Relaxed structures: La3Bi2Te

In La3Bi2Te, every Te atom was replaced by S or Se. Each began in the structure of La3Bi2Te, and the atoms and the lattice relaxed within its symmetry.

La3Bi2Te (Immm), relaxed in SG4 (VASP):
{"group": "Immm", "cell": {"a": 4.598, "b": 6.487, "c": 13.75}, "sites": [["Bi", "4j", 0, 0.5, 0.3332], ["La", "2a", 0, 0, 0], ["La", "4i", 0, 0, 0.3333], ["Te", "2d", 0, 0.5, 0]]}

La3Bi2Te (Immm), relaxed in HSE06 (our DFT code):
{"group": "Immm", "cell": {"a": 4.659, "b": 6.567, "c": 13.933}, "sites": [["Bi", "4j", 0, 0.5, 0.3337], ["La", "2a", 0, 0, 0], ["La", "4i", 0, 0, 0.3315], ["Te", "2d", 0, 0.5, 0]]}

La3Bi2S (Immm), relaxed in PBEsol (our DFT code):
{"group": "Immm", "cell": {"a": 4.444, "b": 6.371, "c": 13.404}, "sites": [["Bi", "4j", 0, 0.5, 0.327], ["La", "2a", 0, 0, 0], ["La", "4i", 0, 0, 0.3492], ["S", "2d", 0, 0.5, 0]]}

La3Bi2S (Immm), relaxed in SG4 (VASP):
{"group": "Immm", "cell": {"a": 4.433, "b": 6.358, "c": 13.383}, "sites": [["Bi", "4j", 0, 0.5, 0.3266], ["La", "2a", 0, 0, 0], ["La", "4i", 0, 0, 0.3497], ["S", "2d", 0, 0.5, 0]]}

La3Bi2S (Immm), relaxed in HSE06 (our DFT code):
{"group": "Immm", "cell": {"a": 4.501, "b": 6.438, "c": 13.532}, "sites": [["Bi", "4j", 0, 0.5, 0.3282], ["La", "2a", 0, 0, 0], ["La", "4i", 0, 0, 0.3472], ["S", "2d", 0, 0.5, 0]]}

La3Bi2Se (Immm), relaxed in PBEsol (our DFT code):
{"group": "Immm", "cell": {"a": 4.513, "b": 6.41, "c": 13.526}, "sites": [["Bi", "4j", 0, 0.5, 0.3295], ["La", "2a", 0, 0, 0], ["La", "4i", 0, 0, 0.343], ["Se", "2d", 0, 0.5, 0]]}

La3Bi2Se (Immm), relaxed in SG4 (VASP):
{"group": "Immm", "cell": {"a": 4.504, "b": 6.397, "c": 13.5}, "sites": [["Bi", "4j", 0, 0.5, 0.3292], ["La", "2a", 0, 0, 0], ["La", "4i", 0, 0, 0.3434], ["Se", "2d", 0, 0.5, 0]]}

La3Bi2Se (Immm), relaxed in HSE06 (our DFT code):
{"group": "Immm", "cell": {"a": 4.567, "b": 6.475, "c": 13.664}, "sites": [["Bi", "4j", 0, 0.5, 0.3303], ["La", "2a", 0, 0, 0], ["La", "4i", 0, 0, 0.3412], ["Se", "2d", 0, 0.5, 0]]}

La3Bi2Se (Immm), held on the lattice of La3Bi2Te, relaxed in r2SCAN (our DFT code):
{"group": "Immm", "cell": {"a": 4.676, "b": 6.604, "c": 14.009}, "sites": [["Bi", "4j", 0, 0.5, 0.3311], ["La", "2a", 0, 0, 0], ["La", "4i", 0, 0, 0.3402], ["Se", "2d", 0, 0.5, 0]]}

La3Bi2Se (Immm), held on the lattice of La3Bi2Te, relaxed in PBEsol (our DFT code):
{"group": "Immm", "cell": {"a": 4.607, "b": 6.501, "c": 13.781}, "sites": [["Bi", "4j", 0, 0.5, 0.3302], ["La", "2a", 0, 0, 0], ["La", "4i", 0, 0, 0.3421], ["Se", "2d", 0, 0.5, 0]]}

La3Bi2Se (Immm), held on the lattice of La3Bi2Te, relaxed in SG4 (VASP):
{"group": "Immm", "cell": {"a": 4.597, "b": 6.487, "c": 13.751}, "sites": [["Bi", "4j", 0, 0.5, 0.3299], ["La", "2a", 0, 0, 0], ["La", "4i", 0, 0, 0.3424], ["Se", "2d", 0, 0.5, 0]]}

La3Bi2Se (Immm), held on the lattice of La3Bi2Te, relaxed in HSE06 (our DFT code):
{"group": "Immm", "cell": {"a": 4.658, "b": 6.567, "c": 13.937}, "sites": [["Bi", "4j", 0, 0.5, 0.3309], ["La", "2a", 0, 0, 0], ["La", "4i", 0, 0, 0.3401], ["Se", "2d", 0, 0.5, 0]]}
